Tetragonal AuCuAsO4 from first principles

This crystal was modelled from AgCuAsO4 (I-4) by replacing Ag by Au.

Method
Our DFT code relaxed the cell in r2SCAN, with our DFT code's soft PAW datasets, plane waves to 500 eV, Gaussian smearing of 0.1 eV. A copy was also relaxed with the hybrid HSE06 (our DFT code), PBEsol (our DFT code) and the machine-learned potential MACE-MPA-0.

Computing times, on virtual CPUs of a shared Intel Xeon server
Method | k-points | One run
r2SCAN (our DFT code) | 10×10×10 | 3.4 min on 1 CPU
PBEsol (our DFT code) | 10×10×10 | 2.3 min on 1 CPU
r2SCAN (our DFT code, second run) | 10×10×10 | 2 min on 1 CPU
MGGAC (VASP) | 10×10×10 | not given
HSE06 (our DFT code) | 10×10×10 | 2.4 min on 12 CPUs
MACE-MPA-0 | n/a | under 1 s on 1 CPU
PBEsol+DMFT (w2dynamics) | 10×10×10 | not given
One run is the wall time to compute the 7-atom cell from scratch, at fixed geometry with those k-points, plus any analysis of its bands, orbitals and charges, which differs between methods. DMFT's k-points and times are for primitive cells, which can have fewer atoms, and one run covers its bands and all the iterations of its loop.

A machine-learned potential finds that this structure, once disturbed, distorts and gains at least 35 meV per atom. HSE06 tends to make a metal's bands too wide and its moments too large, so a GGA is often nearer to measurement. The density of states is a broadened average over interpolated bands, and can be 20% or more from the value at the Fermi level itself. A review of the runs doubts the band gap from r2SCAN (our DFT code), r2SCAN (our DFT code, second run), MGGAC (VASP) and HSE06 (our DFT code), as a missing or small moment may come from starting with too little spin, or none.

Structure
The crystal is tetragonal (I-4). Its primitive cell in extended XYZ format, in Å:
7
Lattice="-2.8528 2.8122 -2.8528 2.8528 2.8122 2.8528 2.8528 -2.8122 -2.8528" pbc="T T T"
O -0.863 3.225 -1.763
O 1.09 -0.413 -1.99
O 3.716 0.413 -1.09
O 1.763 2.4 -0.863
Cu 0 2.812 0
As 2.853 1.406 0
Au 0 0 0

Properties
Property | Method and value
Formation energy (eV/atom) | r2SCAN gives −0.701, HSE06 gives −0.545, PBEsol gives −0.623, MACE-MPA-0 gives −0.762
Volume per atom (Å³) | r2SCAN gives 13.08, HSE06 gives 13.52, PBEsol gives 12.87, MACE-MPA-0 gives 14.17
Density of states at E_F (states/eV per atom) | r2SCAN gives 0.43, HSE06 gives 0.38, PBEsol gives 0.42
Highest phonon at Γ (cm⁻¹) | r2SCAN gives 745, PBEsol gives 713, MACE-MPA-0 gives 688

It has no band gap in r2SCAN, and the states at the Fermi level are mainly Cu d, O p and Au d. It has none in HSE06 either. GAM in the program VASP has no result, as it relaxes the parent to another structure. Dynamical mean-field theory (PBEsol+DMFT in w2dynamics; U = 9.4 eV and J = 0.98 eV on Cu d; a static U of 2 eV on As p and 8 eV on O p) describes the paramagnet at 600 K. Such results depend on U and J, and a gap is typically 0.6 eV off. The paramagnet is an insulator, whose states are 6% Cu d just below the gap and 1% just above. It has a gap of about 0.8 eV and unscreened d moments of up to 0.9 μB.

Stability
At 0 K, r2SCAN finds no imaginary vibration at the zone centre, though MACE-MPA-0 finds it unstable, with imaginary vibration in a supercell of 56 atoms (down to 65i cm⁻¹).